Relaxed structures: Ta2Ru3In

One point defect at a time was put into Ta2Ru3In: In-on-Ru antisite (next to 6 Ru and 8 Ta); In vacancy; Ta vacancy. The perfect cell has 24 atoms. Its lattice was held, and the atoms relaxed.

Ta2Ru3In (P4/mmm), relaxed in PBEsol:
{"group": "P4/mmm", "cell": {"a": 3.168, "c": 9.412}, "sites": [["In", "1b", 0, 0, 0.5], ["Ru", "1c", 0.5, 0.5, 0], ["Ru", "2h", 0.5, 0.5, 0.3189], ["Ta", "2g", 0, 0, 0.1652]]}

Ta2Ru3In (P4/mmm), relaxed in r2SCAN+SOC:
{"group": "P4/mmm", "cell": {"a": 3.18, "c": 9.47}, "sites": [["In", "1b", 0, 0, 0.5], ["Ru", "1c", 0.5, 0.5, 0], ["Ru", "2h", 0.5, 0.5, 0.3191], ["Ta", "2g", 0, 0, 0.1652]]}

A neutral In-on-Ru antisite (next to 6 Ru and 8 Ta) in Ta2Ru3In (P4/mmm), 24-atom cell, relaxed in r2SCAN:
{"group": "I4/mmm", "cell": {"a": 6.36, "c": 18.949}, "sites": [["In", "2b", 0, 0, 0.5], ["In", "8f", 0.25, 0.25, 0.25], ["Ru", "2a", 0, 0, 0], ["Ru", "4c", 0, 0.5, 0], ["Ru", "4e", 0, 0, 0.1648], ["Ru", "4e", 0, 0, 0.3424], ["Ru", "8g", 0, 0.5, 0.161], ["Ta", "16m", 0.2422, 0.2422, 0.0843]]}

A neutral In-on-Ru antisite (next to 6 Ru and 8 Ta) in Ta2Ru3In (P4/mmm), 24-atom cell, relaxed in PBEsol:
{"group": "I4/mmm", "cell": {"a": 6.335, "c": 18.823}, "sites": [["In", "2b", 0, 0, 0.5], ["In", "8f", 0.25, 0.25, 0.25], ["Ru", "2a", 0, 0, 0], ["Ru", "4c", 0, 0.5, 0], ["Ru", "4e", 0, 0, 0.1647], ["Ru", "4e", 0, 0, 0.3418], ["Ru", "8g", 0, 0.5, 0.1612], ["Ta", "16m", 0.2423, 0.2423, 0.0842]]}

A neutral In-on-Ru antisite (next to 6 Ru and 8 Ta) in Ta2Ru3In (P4/mmm), 24-atom cell, relaxed in r2SCAN+SOC:
{"group": "I4/mmm", "cell": {"a": 6.36, "c": 18.94}, "sites": [["In", "2b", 0, 0, 0.5], ["In", "8f", 0.25, 0.25, 0.25], ["Ru", "2a", 0, 0, 0], ["Ru", "4c", 0, 0.5, 0], ["Ru", "4e", 0, 0, 0.1649], ["Ru", "4e", 0, 0, 0.3423], ["Ru", "8g", 0, 0.5, 0.1611], ["Ta", "16m", 0.2422, 0.2422, 0.0842]]}

A neutral In vacancy in Ta2Ru3In (P4/mmm), 24-atom cell, relaxed in r2SCAN:
{"group": "I4/mmm", "cell": {"a": 6.36, "c": 18.949}, "sites": [["In", "2b", 0, 0, 0.5], ["In", "4c", 0, 0.5, 0], ["Ru", "8f", 0.25, 0.25, 0.25], ["Ru", "16m", 0.2494, 0.2494, 0.4085], ["Ta", "4e", 0, 0, 0.1627], ["Ta", "4e", 0, 0, 0.3352], ["Ta", "8g", 0, 0.5, 0.1648]]}

A neutral In vacancy in Ta2Ru3In (P4/mmm), 24-atom cell, relaxed in PBEsol:
{"group": "I4/mmm", "cell": {"a": 6.335, "c": 18.823}, "sites": [["In", "2b", 0, 0, 0.5], ["In", "4c", 0, 0.5, 0], ["Ru", "8f", 0.25, 0.25, 0.25], ["Ru", "16m", 0.2498, 0.2498, 0.4091], ["Ta", "4e", 0, 0, 0.1628], ["Ta", "4e", 0, 0, 0.3352], ["Ta", "8g", 0, 0.5, 0.1651]]}

A neutral In vacancy in Ta2Ru3In (P4/mmm), 24-atom cell, relaxed in r2SCAN+SOC:
{"group": "I4/mmm", "cell": {"a": 6.36, "c": 18.94}, "sites": [["In", "2b", 0, 0, 0.5], ["In", "4c", 0, 0.5, 0], ["Ru", "8f", 0.25, 0.25, 0.25], ["Ru", "16m", 0.2494, 0.2494, 0.4085], ["Ta", "4e", 0, 0, 0.1628], ["Ta", "4e", 0, 0, 0.3353], ["Ta", "8g", 0, 0.5, 0.1649]]}

A neutral Ta vacancy in Ta2Ru3In (P4/mmm), 24-atom cell, relaxed in r2SCAN:
{"group": "I4mm", "cell": {"a": 6.36, "c": 18.949}, "sites": [["In", "2a", 0, 0, 0.2449], ["In", "2a", 0, 0, 0.7486], ["In", "4b", 0, 0.5, 0.249], ["Ru", "8c", 0.2478, 0.2478, 0.6575], ["Ru", "8c", 0.2493, 0.2493, 0.4998], ["Ru", "8c", 0.2497, 0.2497, 0.8413], ["Ta", "2a", 0, 0, 0.419], ["Ta", "2a", 0, 0, 0.5876], ["Ta", "2a", 0, 0, 0.9195], ["Ta", "4b", 0, 0.5, 0.0855], ["Ta", "4b", 0, 0.5, 0.4172]]}

A neutral Ta vacancy in Ta2Ru3In (P4/mmm), 24-atom cell, relaxed in PBEsol:
{"group": "I4mm", "cell": {"a": 6.335, "c": 18.823}, "sites": [["In", "2a", 0, 0, 0.2454], ["In", "2a", 0, 0, 0.7484], ["In", "4b", 0, 0.5, 0.249], ["Ru", "8c", 0.2488, 0.2488, 0.6575], ["Ru", "8c", 0.2497, 0.2497, 0.841], ["Ru", "8c", 0.2499, 0.2499, 0.0001], ["Ta", "2a", 0, 0, 0.419], ["Ta", "2a", 0, 0, 0.5874], ["Ta", "2a", 0, 0, 0.9194], ["Ta", "4b", 0, 0.5, 0.0854], ["Ta", "4b", 0, 0.5, 0.4173]]}

A neutral Ta vacancy in Ta2Ru3In (P4/mmm), 24-atom cell, relaxed in r2SCAN+SOC:
{"group": "I4mm", "cell": {"a": 6.36, "c": 18.94}, "sites": [["In", "2a", 0, 0, 0.2449], ["In", "2a", 0, 0, 0.7486], ["In", "4b", 0, 0.5, 0.249], ["Ru", "8c", 0.2478, 0.2478, 0.6575], ["Ru", "8c", 0.2493, 0.2493, 0.4998], ["Ru", "8c", 0.2497, 0.2497, 0.8412], ["Ta", "2a", 0, 0, 0.4191], ["Ta", "2a", 0, 0, 0.5875], ["Ta", "2a", 0, 0, 0.9194], ["Ta", "4b", 0, 0.5, 0.0855], ["Ta", "4b", 0, 0.5, 0.4172]]}
